Relaxed structures: Ca3La2

One point defect at a time was put into Ca3La2: La vacancy; H interstitial. The perfect cell has 35 atoms. Its lattice was held, and the atoms relaxed.

Ca3La2 (R-3m), relaxed in r2SCAN:
{"group": "R-3m", "cell": {"a": 3.842, "c": 47.996}, "sites": [["Ca", "3a", 0, 0, 0], ["Ca", "6c", 0, 0, 0.401], ["La", "6c", 0, 0, 0.1972]]}

Ca3La2 (R-3m), relaxed in PBEsol:
{"group": "R-3m", "cell": {"a": 3.747, "c": 46.78}, "sites": [["Ca", "3a", 0, 0, 0], ["Ca", "6c", 0, 0, 0.4016], ["La", "6c", 0, 0, 0.1971]]}

A neutral La vacancy in Ca3La2 (R-3m), 35-atom cell, relaxed in r2SCAN:
{"group": "R3", "cell": {"a": 10.166, "c": 47.996}, "sites": [["Ca", "3a", 0, 0, 0.0005], ["Ca", "3a", 0, 0, 0.4007], ["Ca", "3a", 0, 0, 0.5976], ["Ca", "9b", 0.0461, 0.809, 0.6668], ["Ca", "9b", 0.0464, 0.8094, 0.2649], ["Ca", "9b", 0.0468, 0.8099, 0.0684], ["Ca", "9b", 0.1416, 0.4279, 0.4013], ["Ca", "9b", 0.1434, 0.428, 0.9994], ["Ca", "9b", 0.146, 0.4282, 0.5989], ["La", "3a", 0, 0, 0.8022], ["La", "9b", 0.0295, 0.8067, 0.8638], ["La", "9b", 0.0442, 0.8068, 0.4694], ["La", "9b", 0.14, 0.4256, 0.8041], ["La", "9b", 0.1477, 0.4309, 0.1968]]}

A neutral La vacancy in Ca3La2 (R-3m), 35-atom cell, relaxed in PBEsol:
{"group": "R3", "cell": {"a": 9.915, "c": 46.78}, "sites": [["Ca", "3a", 0, 0, 0.4024], ["Ca", "3a", 0, 0, 0.5988], ["Ca", "3a", 0, 0, 0.9994], ["Ca", "9b", 0.0464, 0.2386, 0.2646], ["Ca", "9b", 0.0483, 0.2386, 0.6674], ["Ca", "9b", 0.0516, 0.2385, 0.0683], ["Ca", "9b", 0.1418, 0.7125, 0.9998], ["Ca", "9b", 0.1431, 0.7138, 0.5976], ["Ca", "9b", 0.1433, 0.7134, 0.4028], ["La", "3a", 0, 0, 0.198], ["La", "9b", 0.0447, 0.2327, 0.4697], ["La", "9b", 0.0462, 0.2374, 0.8623], ["La", "9b", 0.141, 0.7127, 0.1973], ["La", "9b", 0.1421, 0.7024, 0.8031]]}

A neutral H interstitial in Ca3La2 (R-3m), 35-atom cell, relaxed in r2SCAN:
{"group": "R3", "cell": {"a": 10.166, "c": 47.996}, "sites": [["Ca", "3a", 0, 0, 0.1722], ["Ca", "3a", 0, 0, 0.5728], ["Ca", "3a", 0, 0, 0.9745], ["Ca", "9b", 0.0466, 0.8088, 0.8387], ["Ca", "9b", 0.0482, 0.8086, 0.2393], ["Ca", "9b", 0.0516, 0.8126, 0.641], ["Ca", "9b", 0.1411, 0.4293, 0.5732], ["Ca", "9b", 0.142, 0.4284, 0.172], ["Ca", "9b", 0.1506, 0.4379, 0.9744], ["H", "3a", 0, 0, 0.3226], ["La", "3a", 0, 0, 0.3722], ["La", "3a", 0, 0, 0.7707], ["La", "9b", 0.0469, 0.8114, 0.4369], ["La", "9b", 0.0489, 0.8121, 0.0431], ["La", "9b", 0.1438, 0.4273, 0.7706], ["La", "9b", 0.1448, 0.4297, 0.3763]]}

A neutral H interstitial in Ca3La2 (R-3m), 35-atom cell, relaxed in PBEsol:
{"group": "R3", "cell": {"a": 9.915, "c": 46.78}, "sites": [["Ca", "3a", 0, 0, 0.1183], ["Ca", "3a", 0, 0, 0.3149], ["Ca", "3a", 0, 0, 0.717], ["Ca", "9b", 0.0458, 0.2375, 0.3834], ["Ca", "9b", 0.0464, 0.2308, 0.9817], ["Ca", "9b", 0.0469, 0.238, 0.7852], ["Ca", "9b", 0.1421, 0.7148, 0.7173], ["Ca", "9b", 0.1425, 0.7137, 0.1185], ["Ca", "9b", 0.145, 0.7171, 0.315], ["H", "3a", 0, 0, 0.9668], ["La", "3a", 0, 0, 0.5192], ["La", "3a", 0, 0, 0.9168], ["La", "9b", 0.0477, 0.2368, 0.5803], ["La", "9b", 0.049, 0.2389, 0.1859], ["La", "9b", 0.1444, 0.7134, 0.5196], ["La", "9b", 0.1445, 0.7149, 0.9135]]}
